Relaxed structures: LaFeO3

In LaFeO3, a fraction x of the La atoms was replaced by Bi. Every composition used one cell of 10 atoms with 2 of these sites, and the atoms and the lattice relaxed.

LaFeO3 (R-3c), spin-polarized, relaxed in AM05+U (VASP):
{"group": "R-3c", "cell": {"a": 5.562, "c": 13.341}, "sites": [["Fe", "6b", 0, 0, 0], ["La", "6a", 0, 0, 0.25], ["O", "18e", 0, 0.4275, 0.25]]}

LaFeO3 (R-3c), spin-polarized, relaxed in BEEF-vdW (VASP) (doubtful):
{"group": "R-3c", "cell": {"a": 5.58, "c": 13.374}, "sites": [["Fe", "6b", 0, 0, 0], ["La", "6a", 0, 0, 0.25], ["O", "18e", 0, 0.4398, 0.25]]}

LaBiFe2O6 (R32), spin-polarized, unstable to distortion according to a learned potential, relaxed in AM05+U (VASP):
{"group": "R32", "cell": {"a": 5.559, "c": 13.282}, "sites": [["Bi", "3a", 0, 0, 0], ["Fe", "6c", 0, 0, 0.2495], ["La", "3b", 0, 0, 0.5], ["O", "9d", 0, 0.4191, 0], ["O", "9e", 0, 0.574, 0.5]]}

LaBiFe2O6 (R32), spin-polarized, unstable to distortion according to a learned potential, relaxed in BEEF-vdW (VASP):
{"group": "R32", "cell": {"a": 5.611, "c": 13.342}, "sites": [["Bi", "3a", 0, 0, 0], ["Fe", "6c", 0, 0, 0.2492], ["La", "3b", 0, 0, 0.5], ["O", "9d", 0, 0.4239, 0], ["O", "9e", 0, 0.5669, 0.5]]}

LaBiFe2O6 (R32), spin-polarized, unstable to distortion according to a learned potential, relaxed in HSE06 (our DFT code):
{"group": "R32", "cell": {"a": 5.589, "c": 13.376}, "sites": [["Bi", "3a", 0, 0, 0], ["Fe", "6c", 0, 0, 0.2493], ["La", "3b", 0, 0, 0.5], ["O", "9d", 0, 0.4146, 0], ["O", "9e", 0, 0.5761, 0.5]]}

BiFeO3 (R-3c), spin-polarized, unstable to distortion according to a learned potential, relaxed in AM05+U (VASP):
{"group": "R-3c", "cell": {"a": 5.563, "c": 13.177}, "sites": [["Bi", "6a", 0, 0, 0.25], ["Fe", "6b", 0, 0, 0], ["O", "18e", 0, 0.4174, 0.25]]}

BiFeO3 (R-3c), spin-polarized, unstable to distortion according to a learned potential, relaxed in BEEF-vdW (VASP):
{"group": "R-3c", "cell": {"a": 5.632, "c": 13.233}, "sites": [["Bi", "6a", 0, 0, 0.25], ["Fe", "6b", 0, 0, 0], ["O", "18e", 0, 0.4203, 0.25]]}

BiFeO3 (R-3c), spin-polarized, unstable to distortion according to a learned potential, relaxed in HSE06 (our DFT code):
{"group": "R-3c", "cell": {"a": 5.582, "c": 13.284}, "sites": [["Bi", "6a", 0, 0, 0.25], ["Fe", "6b", 0, 0, 0], ["O", "18e", 0, 0.413, 0.25]]}
